Relaxed structures: YNi4Zn8

In YNi4Zn8, one Ni atom in 8 was replaced by Co, Pd or Pt. All runs used one cell of 26 atoms, in which the atoms and the lattice relaxed.

YNi4Zn8 (C2/m), relaxed in r2SCAN+rVV10:
{"group": "C2/m", "cell": {"a": 9.757, "b": 8.437, "c": 4.955, "beta": 120.28}, "sites": [["Ni", "4e", 0.25, 0.25, 0], ["Ni", "4f", 0.25, 0.25, 0.5], ["Y", "2a", 0, 0, 0], ["Zn", "4g", 0, 0.3441, 0], ["Zn", "4h", 0, 0.2241, 0.5], ["Zn", "4i", 0.156, 0.5, 0.6575], ["Zn", "4i", 0.2242, 0, 0.724]]}

YNi4Zn8 (C2/m), relaxed in HSE06:
{"group": "C2/m", "cell": {"a": 9.878, "b": 8.536, "c": 5.048, "beta": 120.26}, "sites": [["Ni", "4e", 0.25, 0.25, 0], ["Ni", "4f", 0.25, 0.25, 0.5], ["Y", "2a", 0, 0, 0], ["Zn", "4g", 0, 0.3417, 0], ["Zn", "4h", 0, 0.2234, 0.5], ["Zn", "4i", 0.1585, 0.5, 0.6613], ["Zn", "4i", 0.2236, 0, 0.7232]]}

YNi4Zn8 (C2/m), relaxed in HSEsol:
{"group": "C2/m", "cell": {"a": 9.753, "b": 8.429, "c": 4.982, "beta": 120.26}, "sites": [["Ni", "4e", 0.25, 0.25, 0], ["Ni", "4f", 0.25, 0.25, 0.5], ["Y", "2a", 0, 0, 0], ["Zn", "4g", 0, 0.3422, 0], ["Zn", "4h", 0, 0.2236, 0.5], ["Zn", "4i", 0.1578, 0.5, 0.6606], ["Zn", "4i", 0.2237, 0, 0.7233]]}

Co substituting for Ni in YNi4Zn8 (C2/m), 1 in 8, relaxed in r2SCAN:
26
Lattice="-4.2349 4.226 2.5014 4.222 4.2171 2.4946 -4.2269 4.2228 -7.4854" pbc="T T T"
Zn -2.333 4.22 -4.994
Zn -4.232 6.122 -4.994
Zn -5.57 8.455 -4.968
Ni -2.113 2.111 -3.743
Ni -6.342 6.331 -3.738
Ni -2.121 6.332 -3.749
Y -4.231 4.224 -2.492
Zn -1.324 4.223 -2.493
Zn -0.006 6.542 -2.499
Zn -4.231 7.121 -2.488
Zn -1.912 8.441 -2.495
Zn -4.245 9.773 -2.499
Ni -2.12 2.117 -1.246
Ni -2.12 6.333 -1.245
Y 0 0 0
Zn 0.005 2.893 0.009
Zn -2.328 4.224 0.006
Zn -0.009 5.545 -0.001
Zn -4.233 6.124 0.009
Zn -2.916 8.442 0.004
Co 2.111 2.109 1.247
Ni -2.117 2.113 1.251
Ni -2.119 6.334 1.26
Zn 1.33 4.211 2.479
Zn -0.007 6.543 2.505
Zn -1.907 8.446 2.504

Co substituting for Ni in YNi4Zn8 (C2/m), 1 in 8, relaxed in PBEsol:
26
Lattice="-4.2146 4.2067 2.4893 4.2019 4.1977 2.483 -4.2072 4.2037 -7.4504" pbc="T T T"
Zn -2.33 4.201 -4.97
Zn -4.213 6.086 -4.971
Zn -5.543 8.417 -4.947
Ni -2.104 2.102 -3.725
Ni -2.111 6.303 -3.732
Y -4.211 4.205 -2.481
Zn -1.319 4.204 -2.481
Zn -0.007 6.521 -2.487
Zn -4.211 7.087 -2.477
Zn -1.894 8.403 -2.484
Zn -4.225 9.729 -2.487
Ni -2.109 2.107 -1.24
Ni -2.11 6.304 -1.239
Ni -2.111 10.501 -1.238
Y 0 0 0
Zn 0.005 2.879 0.009
Zn -2.326 4.205 0.006
Zn -0.009 5.521 -0.001
Zn -4.213 6.087 0.009
Zn -2.901 8.404 0.003
Ni -2.107 2.103 1.245
Co 2.101 2.099 1.242
Ni -2.109 6.305 1.254
Zn 1.323 4.191 2.469
Zn -0.007 6.522 2.493
Zn -1.89 8.407 2.492

Co substituting for Ni in YNi4Zn8 (C2/m), 1 in 8, relaxed in r2SCAN+rVV10:
26
Lattice="-4.2178 4.2093 2.4897 4.2053 4.2005 2.4834 -4.2103 4.206 -7.4509" pbc="T T T"
Zn -2.327 4.203 -4.97
Zn -4.216 6.095 -4.971
Zn -5.543 8.421 -4.946
Ni -2.105 2.103 -3.725
Ni -2.112 6.307 -3.732
Y -4.214 4.208 -2.481
Zn -1.315 4.207 -2.482
Zn -0.007 6.52 -2.487
Zn -4.214 7.097 -2.477
Zn -1.901 8.408 -2.483
Zn -4.227 9.73 -2.487
Ni -2.111 2.109 -1.24
Ni -2.111 6.308 -1.239
Ni -2.112 10.507 -1.238
Y 0 0 0
Zn 0.004 2.886 0.009
Zn -2.322 4.208 0.006
Zn -0.009 5.519 -0.001
Zn -4.216 6.096 0.009
Zn -2.908 8.409 0.004
Ni -2.109 2.105 1.245
Co 2.103 2.1 1.242
Ni -2.11 6.309 1.254
Zn 1.32 4.195 2.468
Zn -0.007 6.521 2.493
Zn -1.896 8.413 2.493

Co substituting for Ni in YNi4Zn8 (C2/m), 1 in 8, relaxed in HSE06:
26
Lattice="-4.2708 4.2564 2.5466 4.2493 4.2422 2.5342 -4.2562 4.2466 -7.5985" pbc="T T T"
Zn -2.362 4.247 -5.071
Zn -4.26 6.152 -5.072
Zn -5.635 8.515 -5.028
Ni -2.128 2.123 -3.799
Ni -2.141 6.372 -3.796
Y -4.263 4.252 -2.526
Zn -1.353 4.25 -2.533
Zn -0.008 6.588 -2.534
Zn -4.267 7.149 -2.525
Zn -1.925 8.494 -2.529
Zn -4.291 9.854 -2.53
Ni -2.136 2.135 -1.261
Ni -2.139 6.373 -1.259
Ni -2.142 10.61 -1.257
Y 0 0 0
Zn 0.013 2.891 0.013
Zn -2.352 4.251 0.011
Zn -0.01 5.596 0.007
Zn -4.27 6.157 0.017
Zn -2.925 8.495 0.015
Ni -2.135 2.128 1.273
Co 2.125 2.121 1.267
Ni -2.137 6.373 1.279
Zn 1.357 4.23 2.51
Zn -0.018 6.593 2.554
Zn -1.916 8.499 2.553

Co substituting for Ni in YNi4Zn8 (C2/m), 1 in 8, relaxed in HSEsol:
26
Lattice="-4.218 4.2046 2.5122 4.1958 4.1888 2.5014 -4.2053 4.1944 -7.4977" pbc="T T T"
Zn -2.333 4.194 -5.003
Zn -4.21 6.077 -5.004
Zn -5.561 8.409 -4.963
Ni -2.103 2.097 -3.749
Ni -2.116 6.293 -3.746
Y -4.212 4.199 -2.493
Zn -1.332 4.197 -2.498
Zn -0.01 6.506 -2.5
Zn -4.216 7.067 -2.492
Zn -1.904 8.389 -2.495
Zn -4.238 9.727 -2.495
Ni -2.11 2.108 -1.245
Ni -2.114 6.294 -1.242
Ni -2.118 10.479 -1.239
Y 0 0 0
Zn 0.011 2.861 0.011
Zn -2.323 4.199 0.011
Zn -0.012 5.521 0.008
Zn -4.217 6.082 0.016
Zn -2.896 8.391 0.014
Ni -2.109 2.102 1.256
Co 2.098 2.094 1.251
Ni -2.112 6.295 1.262
Zn 1.333 4.179 2.479
Zn -0.017 6.51 2.519
Zn -1.895 8.394 2.519

Pd substituting for Ni in YNi4Zn8 (C2/m), 1 in 8, relaxed in r2SCAN:
26
Lattice="-4.2615 4.2511 2.5232 4.24 4.2391 2.5071 -4.2424 4.2542 -7.5426" pbc="T T T"
Zn -2.339 4.22 -4.972
Zn -4.288 6.159 -4.97
Zn -2.935 8.524 -4.959
Ni -2.121 2.127 -3.771
Ni -6.389 6.405 -3.76
Ni -2.152 6.348 -3.701
Zn -1.328 4.238 -2.483
Y -4.252 4.253 -2.51
Zn -0.008 6.597 -2.51
Zn -4.26 7.169 -2.484
Zn -1.903 8.499 -2.506
Zn -4.225 9.813 -2.44
Ni -2.132 6.372 -1.256
Zn -0.039 2.931 -0.073
Y 0 0 0
Zn -2.361 4.245 -0.006
Zn -0.004 5.576 -0.029
Zn -4.256 6.147 -0.002
Zn -2.936 8.506 -0.029
Ni 2.125 6.339 1.247
Ni -2.112 6.397 1.188
Ni -2.131 2.126 1.262
Pd 2.12 2.12 1.254
Zn -1.329 4.221 2.447
Zn 0.024 6.585 2.458
Zn -1.925 8.524 2.46

Pd substituting for Ni in YNi4Zn8 (C2/m), 1 in 8, relaxed in PBEsol:
26
Lattice="-4.2417 4.23 2.5095 4.2195 4.2187 2.4911 -4.2199 4.2376 -7.5046" pbc="T T T"
Zn -2.337 4.202 -4.951
Zn -4.265 6.121 -4.948
Zn -2.917 8.487 -4.948
Ni -2.11 2.119 -3.752
Ni -2.141 6.319 -3.686
Ni -6.359 6.371 -3.742
Y -4.231 4.234 -2.498
Zn -1.323 4.22 -2.474
Zn -0.007 6.573 -2.502
Zn -4.24 7.134 -2.476
Zn -1.888 8.459 -2.499
Zn -4.206 9.771 -2.443
Ni -2.121 6.343 -1.252
Zn -0.036 2.916 -0.061
Y 0 0 0
Zn -2.354 4.227 -0.005
Zn -0.002 5.552 -0.028
Zn -4.235 6.113 -0.002
Zn -2.919 8.466 -0.03
Pd 2.11 2.109 1.246
Ni 2.117 6.315 1.238
Ni -2.101 6.367 1.182
Ni -2.121 2.115 1.255
Zn -1.325 4.199 2.444
Zn 0.023 6.565 2.444
Zn -1.905 8.484 2.447

Pd substituting for Ni in YNi4Zn8 (C2/m), 1 in 8, relaxed in r2SCAN+rVV10:
26
Lattice="-4.2437 4.2327 2.5112 4.2232 4.2218 2.4948 -4.2243 4.2376 -7.5093" pbc="T T T"
Zn -2.332 4.204 -4.951
Zn -4.27 6.131 -4.949
Zn -2.926 8.489 -4.939
Ni -2.112 2.119 -3.755
Ni -2.143 6.322 -3.685
Ni -6.362 6.379 -3.744
Y -4.234 4.235 -2.499
Zn -1.318 4.221 -2.472
Zn -0.007 6.574 -2.5
Zn -4.242 7.143 -2.474
Zn -1.892 8.464 -2.496
Zn -4.207 9.769 -2.433
Ni -2.122 6.346 -1.252
Zn -0.038 2.923 -0.071
Y 0 0 0
Zn -2.353 4.228 -0.007
Zn -0.003 5.549 -0.03
Zn -4.238 6.119 -0.003
Zn -2.926 8.471 -0.031
Pd 2.112 2.111 1.247
Ni 2.117 6.314 1.24
Ni -2.102 6.37 1.182
Ni -2.122 2.116 1.256
Zn -1.319 4.203 2.436
Zn 0.025 6.562 2.446
Zn -1.913 8.489 2.448

Pd substituting for Ni in YNi4Zn8 (C2/m), 1 in 8, relaxed in HSE06:
26
Lattice="-4.2991 4.2944 2.5631 4.2715 4.2783 2.5435 -4.2759 4.283 -7.6311" pbc="T T T"
Zn -2.367 4.249 -5.034
Zn -4.324 6.199 -5.028
Zn -2.941 8.594 -5.023
Ni -2.138 2.142 -3.816
Ni -6.444 6.455 -3.798
Ni -2.172 6.395 -3.743
Y -4.288 4.289 -2.534
Zn -1.358 4.273 -2.509
Zn -0.011 6.655 -2.534
Zn -4.296 7.211 -2.513
Zn -1.917 8.567 -2.529
Zn -4.263 9.918 -2.464
Ni -2.152 6.428 -1.262
Zn -0.041 2.938 -0.061
Y 0 0 0
Zn -2.387 4.289 0.005
Zn -0.007 5.645 -0.011
Zn -4.292 6.2 0.01
Zn -2.945 8.583 -0.016
Ni -2.132 6.46 1.218
Ni -2.15 2.147 1.282
Pd 2.136 2.139 1.272
Ni 2.14 6.401 1.273
Zn -1.363 4.262 2.498
Zn 0.02 6.657 2.503
Zn -1.936 8.607 2.509

Pd substituting for Ni in YNi4Zn8 (C2/m), 1 in 8, relaxed in HSEsol:
26
Lattice="-4.2458 4.2383 2.5292 4.2187 4.2234 2.5083 -4.2212 4.2311 -7.5338" pbc="T T T"
Zn -2.335 4.196 -4.969
Zn -4.27 6.122 -4.964
Zn -2.908 8.486 -4.96
Ni -2.111 2.116 -3.767
Ni -6.362 6.373 -3.75
Ni -2.143 6.315 -3.697
Y -4.234 4.235 -2.502
Zn -1.335 4.22 -2.477
Zn -0.01 6.571 -2.504
Zn -4.242 7.125 -2.481
Zn -1.893 8.459 -2.499
Zn -4.208 9.786 -2.436
Ni -2.124 6.346 -1.248
Zn -0.04 2.907 -0.06
Y 0 0 0
Zn -2.356 4.234 0.003
Zn -0.007 5.568 -0.015
Zn -4.239 6.122 0.008
Zn -2.913 8.473 -0.02
Ni -2.105 6.377 1.2
Ni -2.123 2.119 1.265
Pd 2.109 2.112 1.254
Ni 2.114 6.319 1.254
Zn -1.341 4.206 2.464
Zn 0.021 6.57 2.468
Zn -1.913 8.497 2.473

Pt substituting for Ni in YNi4Zn8 (C2/m), 1 in 8, relaxed in r2SCAN:
26
Lattice="-4.2767 4.2584 2.5236 4.2281 4.2258 2.4967 -4.2448 4.278 -7.5502" pbc="T T T"
Zn -2.341 4.224 -4.979
Zn -4.306 6.181 -4.975
Zn -2.946 8.545 -4.981
Ni -2.122 2.139 -3.775
Ni -6.401 6.421 -3.765
Ni -2.165 6.355 -3.711
Zn -1.336 4.249 -2.486
Y -4.261 4.268 -2.513
Zn -0.019 6.602 -2.526
Zn -4.271 7.181 -2.486
Zn -1.923 8.508 -2.523
Zn -4.242 9.831 -2.461
Ni -2.147 6.381 -1.265
Zn -0.051 2.931 -0.069
Y 0 0 0
Zn -2.371 4.255 -0.007
Zn -0.022 5.581 -0.044
Zn -4.274 6.16 -0.004
Zn -2.957 8.514 -0.044
Pt 2.114 2.113 1.248
Ni 2.107 6.342 1.235
Ni -2.128 6.407 1.181
Ni -2.138 2.129 1.262
Zn 0.013 6.581 2.445
Zn -1.952 8.538 2.449
Zn -1.348 4.217 2.451

Pt substituting for Ni in YNi4Zn8 (C2/m), 1 in 8, relaxed in PBEsol:
26
Lattice="-4.2566 4.2376 2.5104 4.2087 4.2068 2.4815 -4.2223 4.2605 -7.5123" pbc="T T T"
Zn -2.34 4.205 -4.956
Zn -4.283 6.141 -4.952
Zn -2.928 8.509 -4.967
Ni -2.111 2.13 -3.756
Ni -2.153 6.327 -3.696
Ni -6.37 6.387 -3.747
Y -4.239 4.249 -2.501
Zn -1.33 4.231 -2.477
Zn -0.018 6.578 -2.517
Zn -4.251 7.147 -2.479
Zn -1.906 8.468 -2.515
Zn -4.222 9.788 -2.461
Ni -2.135 6.352 -1.26
Zn -0.049 2.917 -0.059
Y 0 0 0
Zn -2.364 4.237 -0.005
Zn -0.019 5.558 -0.041
Zn -4.252 6.127 -0.004
Zn -2.94 8.474 -0.043
Pt 2.104 2.103 1.241
Ni 2.1 6.318 1.227
Ni -2.117 6.378 1.176
Ni -2.128 2.119 1.255
Zn -1.342 4.196 2.447
Zn 0.013 6.563 2.431
Zn -1.931 8.499 2.436

Pt substituting for Ni in YNi4Zn8 (C2/m), 1 in 8, relaxed in r2SCAN+rVV10:
26
Lattice="-4.2584 4.2397 2.5122 4.2117 4.209 2.4848 -4.2261 4.2606 -7.5175" pbc="T T T"
Zn -2.335 4.207 -4.957
Zn -4.287 6.151 -4.953
Zn -2.936 8.51 -4.96
Ni -2.113 2.13 -3.759
Ni -2.155 6.329 -3.696
Ni -6.373 6.394 -3.749
Zn -1.325 4.231 -2.476
Y -4.242 4.25 -2.503
Zn -0.018 6.578 -2.516
Zn -4.252 7.155 -2.476
Zn -1.91 8.473 -2.513
Zn -4.223 9.786 -2.452
Ni -2.136 6.355 -1.26
Zn -0.05 2.923 -0.068
Y 0 0 0
Zn -2.363 4.237 -0.007
Zn -0.021 5.554 -0.044
Zn -4.255 6.131 -0.005
Zn -2.948 8.478 -0.045
Pt 2.106 2.105 1.242
Ni 2.1 6.315 1.229
Ni -2.118 6.381 1.175
Ni -2.129 2.12 1.256
Zn -1.337 4.2 2.439
Zn 0.014 6.558 2.433
Zn -1.938 8.502 2.436

Pt substituting for Ni in YNi4Zn8 (C2/m), 1 in 8, relaxed in HSE06:
26
Lattice="-4.3209 4.3025 2.5602 4.2525 4.2547 2.5253 -4.2798 4.3185 -7.6383" pbc="T T T"
Zn -2.958 8.619 -5.06
Zn -2.374 4.259 -5.046
Zn -4.345 6.228 -5.038
Ni -2.14 2.159 -3.819
Ni -2.191 6.407 -3.76
Zn -0.03 6.658 -2.559
Zn -1.948 8.576 -2.556
Y -4.3 4.311 -2.539
Zn -1.37 4.287 -2.516
Zn -4.316 7.228 -2.519
Zn -4.294 9.939 -2.503
Ni -2.14 2.146 -1.271
Ni -2.174 6.438 -1.276
Ni -2.208 10.729 -1.281
Y 0 0 0
Zn -0.054 2.936 -0.05
Zn -2.4 4.299 0.003
Zn -0.032 5.647 -0.034
Zn -4.319 6.218 0.006
Zn -2.978 8.589 -0.036
Ni -2.157 6.469 1.208
Pt 2.126 2.127 1.263
Ni -2.16 2.151 1.28
Zn -1.39 4.257 2.507
Zn -0.003 6.647 2.485
Zn -1.975 8.616 2.493

Pt substituting for Ni in YNi4Zn8 (C2/m), 1 in 8, relaxed in HSEsol:
26
Lattice="-4.268 4.2474 2.5271 4.2009 4.201 2.4919 -4.2265 4.2663 -7.5432" pbc="T T T"
Zn -2.343 4.206 -4.981
Zn -4.293 6.152 -4.973
Zn -2.927 8.513 -4.995
Ni -2.113 2.133 -3.772
Ni -6.381 6.395 -3.759
Ni -2.163 6.327 -3.713
Zn -1.347 4.233 -2.484
Y -4.247 4.257 -2.508
Zn -0.029 6.574 -2.528
Zn -4.262 7.143 -2.487
Zn -1.925 8.47 -2.525
Zn -4.239 9.809 -2.472
Ni -2.114 2.119 -1.257
Ni -2.147 6.357 -1.262
Zn -0.055 2.906 -0.052
Y 0 0 0
Zn -2.369 4.245 0.001
Zn -0.031 5.571 -0.037
Zn -4.265 6.14 0.004
Zn -2.946 8.481 -0.04
Pt 2.1 2.1 1.246
Ni -2.13 6.388 1.189
Ni -2.134 2.124 1.264
Zn 0 6.563 2.449
Zn -1.367 4.201 2.471
Zn -1.951 8.509 2.457
